Relaxed structures: PdAuIn4

In PdAuIn4, every Au atom was replaced by Co or Ni. Each began in the structure of PdAuIn4, and the atoms and the lattice relaxed within its symmetry.

PdAuIn4 (P4/mmm), relaxed in PBEsol (our DFT code):
{"group": "P4/mmm", "cell": {"a": 4.552, "c": 6.455}, "sites": [["Au", "1d", 0.5, 0.5, 0.5], ["In", "4i", 0, 0.5, 0.242], ["Pd", "1a", 0, 0, 0]]}

PdAuIn4 (P4/mmm), relaxed in MS-PBEl (VASP):
{"group": "P4/mmm", "cell": {"a": 4.57, "c": 6.483}, "sites": [["Au", "1d", 0.5, 0.5, 0.5], ["In", "4i", 0, 0.5, 0.2427], ["Pd", "1a", 0, 0, 0]]}

PdAuIn4 (P4/mmm), relaxed in HSE06 (our DFT code):
{"group": "P4/mmm", "cell": {"a": 4.587, "c": 6.484}, "sites": [["Au", "1d", 0.5, 0.5, 0.5], ["In", "4i", 0, 0.5, 0.242], ["Pd", "1a", 0, 0, 0]]}

PdAuIn4 (P4/mmm), relaxed in HSE12s+SOC (our DFT code):
{"group": "P4/mmm", "cell": {"a": 4.573, "c": 6.477}, "sites": [["Au", "1d", 0.5, 0.5, 0.5], ["In", "4i", 0, 0.5, 0.2425], ["Pd", "1a", 0, 0, 0]]}

PdCoIn4 (P4/mmm), relaxed in PBEsol (our DFT code):
{"group": "P4/mmm", "cell": {"a": 4.386, "c": 6.292}, "sites": [["Co", "1d", 0.5, 0.5, 0.5], ["In", "4i", 0, 0.5, 0.2617], ["Pd", "1a", 0, 0, 0]]}

PdCoIn4 (P4/mmm), relaxed in MS-PBEl (VASP):
{"group": "P4/mmm", "cell": {"a": 4.42, "c": 6.316}, "sites": [["Co", "1d", 0.5, 0.5, 0.5], ["In", "4i", 0, 0.5, 0.2613], ["Pd", "1a", 0, 0, 0]]}

PdCoIn4 (P4/mmm), relaxed in HSE06 (our DFT code):
{"group": "P4/mmm", "cell": {"a": 4.402, "c": 6.364}, "sites": [["Co", "1d", 0.5, 0.5, 0.5], ["In", "4i", 0, 0.5, 0.2641], ["Pd", "1a", 0, 0, 0]]}

PdCoIn4 (P4/mmm), relaxed in HSE12s+SOC (our DFT code) (doubtful: the run may have ended in a false, metastable or unconverged electronic or spin state):
{"group": "P4/mmm", "cell": {"a": 4.511, "c": 6.343}, "sites": [["Co", "1d", 0.5, 0.5, 0.5], ["In", "4i", 0, 0.5, 0.2532], ["Pd", "1a", 0, 0, 0]]}

PdNiIn4 (P4/mmm), relaxed in PBEsol (our DFT code):
{"group": "P4/mmm", "cell": {"a": 4.409, "c": 6.266}, "sites": [["In", "4i", 0, 0.5, 0.2597], ["Ni", "1d", 0.5, 0.5, 0.5], ["Pd", "1a", 0, 0, 0]]}

PdNiIn4 (P4/mmm), relaxed in MS-PBEl (VASP):
{"group": "P4/mmm", "cell": {"a": 4.436, "c": 6.304}, "sites": [["In", "4i", 0, 0.5, 0.2595], ["Ni", "1d", 0.5, 0.5, 0.5], ["Pd", "1a", 0, 0, 0]]}

PdNiIn4 (P4/mmm), relaxed in HSE06 (our DFT code):
{"group": "P4/mmm", "cell": {"a": 4.419, "c": 6.346}, "sites": [["In", "4i", 0, 0.5, 0.2607], ["Ni", "1d", 0.5, 0.5, 0.5], ["Pd", "1a", 0, 0, 0]]}

PdNiIn4 (P4/mmm), relaxed in HSE12s+SOC (our DFT code):
{"group": "P4/mmm", "cell": {"a": 4.412, "c": 6.34}, "sites": [["In", "4i", 0, 0.5, 0.2607], ["Ni", "1d", 0.5, 0.5, 0.5], ["Pd", "1a", 0, 0, 0]]}

PdNiIn4 (P4/mmm), held on the lattice of PdAuIn4, relaxed in r2SCAN (our DFT code):
{"group": "P4/mmm", "cell": {"a": 4.574, "c": 6.501}, "sites": [["In", "4i", 0, 0.5, 0.2592], ["Ni", "1d", 0.5, 0.5, 0.5], ["Pd", "1a", 0, 0, 0]]}

PdNiIn4 (P4/mmm), held on the lattice of PdAuIn4, relaxed in PBEsol (our DFT code):
{"group": "P4/mmm", "cell": {"a": 4.552, "c": 6.456}, "sites": [["In", "4i", 0, 0.5, 0.2589], ["Ni", "1d", 0.5, 0.5, 0.5], ["Pd", "1a", 0, 0, 0]]}

PdNiIn4 (P4/mmm), held on the lattice of PdAuIn4, relaxed in MS-PBEl (VASP):
{"group": "P4/mmm", "cell": {"a": 4.569, "c": 6.485}, "sites": [["In", "4i", 0, 0.5, 0.2585], ["Ni", "1d", 0.5, 0.5, 0.5], ["Pd", "1a", 0, 0, 0]]}

PdNiIn4 (P4/mmm), held on the lattice of PdAuIn4, relaxed in HSE06 (our DFT code):
{"group": "P4/mmm", "cell": {"a": 4.586, "c": 6.485}, "sites": [["In", "4i", 0, 0.5, 0.26], ["Ni", "1d", 0.5, 0.5, 0.5], ["Pd", "1a", 0, 0, 0]]}

PdNiIn4 (P4/mmm), held on the lattice of PdAuIn4, relaxed in HSE12s+SOC (our DFT code):
{"group": "P4/mmm", "cell": {"a": 4.572, "c": 6.477}, "sites": [["In", "4i", 0, 0.5, 0.26], ["Ni", "1d", 0.5, 0.5, 0.5], ["Pd", "1a", 0, 0, 0]]}
